Relaxed structures: Fe4Pd4Ni

In Fe4Pd4Ni, every Fe atom was replaced by Mn, Co or Ru. Each began in the structure of Fe4Pd4Ni, and the atoms and the lattice relaxed within its symmetry.

Ru4Pd4Ni (I4/mmm), held on the lattice of Fe4Pd4Ni, relaxed in PBEsol (Quantum ESPRESSO):
{"group": "I4/mmm", "cell": {"a": 8.028, "c": 3.61}, "sites": [["Ni", "2a", 0, 0, 0], ["Pd", "8h", 0.1646, 0.1646, 0.5], ["Ru", "8i", 0, 0.3433, 0]]}
